Relaxed structures: ZnIn2GeO6

In ZnIn2GeO6, every Zn atom was replaced by Mg, Cu or Cd. Each began in the structure of ZnIn2GeO6, and the atoms and the lattice relaxed within its symmetry.

ZnIn2GeO6 (P-6m2), unstable to distortion according to a learned potential, relaxed in LDA (VASP):
{"group": "P-6m2", "cell": {"a": 3.371, "c": 11.806}, "sites": [["Ge", "1c", "1/3", "2/3", 0], ["In", "2g", 0, 0, 0.2601], ["O", "1a", 0, 0, 0], ["O", "1b", 0, 0, 0.5], ["O", "2h", "1/3", "2/3", 0.1508], ["O", "2i", "2/3", "1/3", 0.32], ["Zn", "1f", "2/3", "1/3", 0.5]]}

MgIn2GeO6 (P-6m2), unstable to distortion according to a learned potential, relaxed in LDA (VASP):
{"group": "P-6m2", "cell": {"a": 3.405, "c": 11.468}, "sites": [["Ge", "1c", "1/3", "2/3", 0], ["In", "2g", 0, 0, 0.2665], ["Mg", "1f", "2/3", "1/3", 0.5], ["O", "1a", 0, 0, 0], ["O", "1b", 0, 0, 0.5], ["O", "2h", "1/3", "2/3", 0.1541], ["O", "2i", "2/3", "1/3", 0.3223]]}

CdIn2GeO6 (P-6m2), unstable to distortion according to a learned potential, relaxed in LDA (VASP):
{"group": "P-6m2", "cell": {"a": 3.463, "c": 12.216}, "sites": [["Cd", "1f", "2/3", "1/3", 0.5], ["Ge", "1c", "1/3", "2/3", 0], ["In", "2g", 0, 0, 0.2462], ["O", "1a", 0, 0, 0], ["O", "1b", 0, 0, 0.5], ["O", "2h", "1/3", "2/3", 0.1454], ["O", "2i", "2/3", "1/3", 0.3025]]}

CdIn2GeO6 (P-6m2), held on the lattice of ZnIn2GeO6, relaxed in LDA (VASP):
{"group": "P-6m2", "cell": {"a": 3.372, "c": 11.796}, "sites": [["Cd", "1f", "2/3", "1/3", 0.5], ["Ge", "1c", "1/3", "2/3", 0], ["In", "2g", 0, 0, 0.2498], ["O", "1a", 0, 0, 0], ["O", "1b", 0, 0, 0.5], ["O", "2h", "1/3", "2/3", 0.1489], ["O", "2i", "2/3", "1/3", 0.3073]]}
